BaBi2Ni2O7 (R32)

The starting structure is that of BaSb2Al2O7 (R32), with Al replaced by Ni, and Sb replaced by Bi.

VASP relaxed the atoms and the lattice in PBE+U, with PBE PAW potentials (O, Ni_pv, Ba_sv_GW, Bi), a 520 eV cutoff, Gaussian smearing of 0.05 eV, U = 6.2 eV on Ni d and 4×4×3 k-points along the computed cell's own vectors. r2SCAN was run once at that geometry, with no U, from the same starting spins. The spins are collinear and spin–orbit coupling is left out, so no moment has an orbital part. An atom's moment is the part within a sphere round it, so the atoms' moments needn't add up to the cell's. In a test, such moments on V to Ni lay typically 0.2 to 0.4 μB from measured ordered moments. In a test, a search of spin orders like the one below ended with antiparallel spins for three in four known antiferromagnets, and with parallel ones for seven in eight ferromagnets.

Computing times, on virtual CPUs of a shared Intel Xeon server
Method | k-points | Work | Runs | Total CPU time
PBE+U (VASP) | 4×4×3 | 1 cell of 24 atoms, relaxed | 16 | 15 h
r2SCAN (VASP) | 4×4×3 | 1 cell of 24 atoms, fixed geometry | 1 | 1.9 h
A total includes any relaxation, mostly from another method's geometry, and further runs for band edges, spin states, other properties or references, whose cells and meshes can differ.

A machine-learned potential finds that the relaxed structure, once disturbed, distorts and gains about 17 meV per atom or more. The PBE+U formation energy is against the pure elements, each relaxed by the same method but with no U on Ni. It includes the fitted corrections of Wang et al. (2021) that the Materials Project uses: −0.687 eV for each O and −2.541 eV for each Ni. In a test on known compounds, such values lay typically 0.05 eV per atom from measured enthalpies, and over 0.18 in one case of ten. It doesn't show whether the crystal is stable against other compounds.

The crystal is trigonal (R32). Its 24-atom cell in JSON:
{"lattice_angstrom": [[5.6294, 0.0, 0.0], [-2.8147, -1.6251, -8.2747], [0.0, 9.7504, 0.0]], "species": ["O", "O", "O", "O", "O", "O", "O", "O", "O", "O", "O", "O", "O", "O", "Ni", "Ni", "Ni", "Ni", "Ba", "Ba", "Bi", "Bi", "Bi", "Bi"], "fractional": [[0.3325, 0.2918, 0.904], [0.7696, 0.2918, 0.7143], [0.3356, 0.2918, 0.5277], [0.9778, 0.7082, 0.7857], [0.5407, 0.7082, 0.596], [0.0, 0.0, 0.0], [0.5438, 0.7082, 0.9723], [0.8325, 0.2918, 0.404], [0.2696, 0.2918, 0.2143], [0.8356, 0.2918, 0.0277], [0.4778, 0.7082, 0.2857], [0.0407, 0.7082, 0.096], [0.5, 0.0, 0.5], [0.0438, 0.7082, 0.4723], [0.6101, 0.2202, 0.5367], [0.8899, 0.7798, 0.9633], [0.1101, 0.2202, 0.0367], [0.3899, 0.7798, 0.4633], [0.25, 0.5, 0.75], [0.75, 0.5, 0.25], [0.9229, 0.8458, 0.641], [0.5771, 0.1542, 0.859], [0.4229, 0.8458, 0.141], [0.0771, 0.1542, 0.359]]}

Spin moments in μB, in the same order of atoms:
PBE+U: −0.16 0.15 0.16 0.15 −0.16 0.00 0.16 0.16 −0.15 −0.16 −0.15 0.16 0.00 −0.16 2.04 2.04 −2.04 −2.04 0.00 0.00 0.00 0.00 0.00 0.00
r2SCAN: −0.20 0.18 0.18 0.18 −0.20 0.00 0.18 0.20 −0.18 −0.18 −0.18 0.20 0.00 −0.18 1.84 1.84 −1.84 −1.84 0.00 0.00 0.00 0.00 0.00 0.00

Net spin moment of the 24-atom cell: PBE+U gives 0.00 μB, r2SCAN gives 0.00 μB
Formation energy: PBE+U gives −1.540 eV/atom
Volume: PBE+U gives 18.92 Å³ per atom

In PBE+U the state given has antiparallel spins that cancel, and a gap at the computed k-points. Its spins started with sizes of 3 μB on Ni. The cell was doubled to hold this order. The crystal was first relaxed from a start with parallel spins, and two other patterns of signs were then tried at that geometry. The lower lay 112 meV per atom of Ni below the first state, so it was relaxed in its turn and is the one given. The first had parallel spins, with a net moment of 12.00 μB for this cell. An order that wasn't tried may lie lower. The relaxation kept the symmetry of the atoms and their starting spins. Any distortions of under 0.02 Å were then averaged out.